Si4PN3 (C2/m)

Si4PN3 was modelled from CN (Pnnm) by replacing C by Si, then replacing 25% of the N by P in an ordered pattern.

The geometry is from HSE06 (VASP, 520 eV cutoff) under symmetry constraints. Single-point runs followed with MS-B86bl (VASP). Values from r2SCAN (VASP) follow a separate relaxation.

Computing times, on virtual CPUs of a shared Intel Xeon server
Method | k-points | One run
HSE06 (VASP) | 2×2×2 | 7.3 min on 1 CPU
r2SCAN (VASP) | 6×6×4 | 4.2 min on 2 CPUs
MS-B86bl (VASP) | 6×6×4 | 4.5 min on 2 CPUs
r2SCAN0 (VASP) | 3×3×2 | 2.4 min on 8 CPUs
One run is the wall time to compute the 16-atom cell from scratch, at fixed geometry with those k-points, plus any analysis of its bands, orbitals and charges, which differs between methods. Semilocal runs correct the energies, forces and stresses of HSE06 (VASP) and r2SCAN0 (VASP) for a coarse k-mesh, and a single run's time leaves them out.

The formation energy's elemental references include orthorhombic P. Optical values are for the mean permittivity over polarisations, from direct transitions, broadened by 0.1 eV or more, and lack excitons, local fields and phonons. They have a k-mesh of their own (8×8×6), which can leave them a few per cent off. For HSE06 they come from its own bands, often on a coarser mesh. The onset of absorption is not the band gap. In tests on known crystals, it was typically 23% too low in PBEsol and 8% too low in r2SCAN, but 9% too high with the hybrid HSE06. MS-B86bl is a meta-GGA “made simple”, meant for molecules on metals. MS-B86bl typically makes a semiconductor's gap 0.8 eV too narrow. The HSE06 k-mesh is coarse, which can put its gap about 0.1 eV off.

Property | HSE06 | r2SCAN | MS-B86bl
Band gap (eV) | 0.78 | 0.29 | 0.22
Formation energy (eV/atom) | −0.453 | −0.505 | n/a
Volume per atom (Å³) | 14.11 | 14.16 | n/a
Onset of strong absorption (10 per μm), in eV | 2.59 | 2.08 | 2.03

In HSE06 the gap is indirect; the valence edge is mainly P p; the conduction edge is mainly Si s, N s and Si p. r2SCAN0 typically makes a semiconductor's gap 0.7 eV too wide. The hybrid r2SCAN0 in the program VASP disagrees on the band gap, giving 1.61 eV. Local-orbital vdW-DF2 in the program SIESTA disagrees on the volume per atom, giving 15.22 Å³.

Its HSE06 energy of mixing from SiN and SiP in the Pnnm structure is +281 meV/atom.

The crystal is monoclinic (C2/m). Its primitive cell in POSCAR format:
Si4PN3
1.0
-4.9972 -0.1354 -3.0199
4.9972 0.1354 -3.0199
-0.2028 -7.4843 0
Si N P
8 6 2
Direct
0.962 0.0034 0.842
0.4966 0.538 0.842
0.5034 0.462 0.158
0.038 0.9966 0.158
0.4762 0.0238 0.6606
0.9545 0.5455 0.6431
0.5238 0.9762 0.3394
0.0455 0.4545 0.3569
0.8672 0.1212 0.297
0.3788 0.6328 0.297
0.6212 0.3672 0.703
0.1328 0.8788 0.703
0.3657 0.1343 0.2197
0.6343 0.8657 0.7803
0.9046 0.5954 0.1561
0.0954 0.4046 0.8439